Relaxed structures: HAlO2

In HAlO2 at 10 GPa, every Al atom was replaced by Ga, In or Au. Each began in the structure of HAlO2, and the atoms and the lattice relaxed at 10 GPa within its symmetry.

HAlO2 (Pmn21), at 10 GPa, relaxed in PBE (VASP):
{"group": "Pmn2_1", "cell": {"a": 2.82, "b": 4.165, "c": 4.672}, "sites": [["Al", "2a", 0, 0.7333, 0.9925], ["H", "2a", 0, 0.7853, 0.4804], ["O", "2a", 0, 0.5067, 0.646], ["O", "2a", 0, 0.9938, 0.3464]]}

HAlO2 (Pmn21), at 10 GPa, relaxed in TPSS (VASP):
{"group": "Pmn2_1", "cell": {"a": 2.807, "b": 4.169, "c": 4.652}, "sites": [["Al", "2a", 0, 0.7299, 0.993], ["H", "2a", 0, 0.7938, 0.4776], ["O", "2a", 0, 0.5033, 0.65], ["O", "2a", 0, 0.9967, 0.3447]]}

HGaO2 (Pmn21), at 10 GPa, relaxed in PBE (VASP):
{"group": "Pmn2_1", "cell": {"a": 2.959, "b": 4.284, "c": 4.879}, "sites": [["Ga", "2a", 0, 0.7315, 0.9936], ["H", "2a", 0, 0.7889, 0.4802], ["O", "2a", 0, 0.5143, 0.6401], ["O", "2a", 0, 0.9892, 0.3516]]}

HInO2 (Pmn21), at 10 GPa, relaxed in PBE (VASP):
{"group": "Pmn2_1", "cell": {"a": 3.266, "b": 4.511, "c": 5.258}, "sites": [["H", "2a", 0, 0.7821, 0.4811], ["In", "2a", 0, 0.736, 0.995], ["O", "2a", 0, 0.5291, 0.6291], ["O", "2a", 0, 0.9758, 0.3602]]}

HAuO2 (Pmn21), at 10 GPa, relaxed in PBE (VASP):
{"group": "Pmn2_1", "cell": {"a": 3.532, "b": 4.243, "c": 5.135}, "sites": [["Au", "2a", 0, 0.7367, 0.9966], ["H", "2a", 0, 0.7845, 0.4791], ["O", "2a", 0, 0.5135, 0.6417], ["O", "2a", 0, 0.9797, 0.3479]]}

HAuO2 (Pmn21), at 10 GPa, relaxed in TPSS (VASP):
{"group": "Pmn2_1", "cell": {"a": 3.547, "b": 4.2, "c": 5.133}, "sites": [["Au", "2a", 0, 0.7343, 0.9975], ["H", "2a", 0, 0.7918, 0.4767], ["O", "2a", 0, 0.5069, 0.6443], ["O", "2a", 0, 0.9841, 0.3469]]}
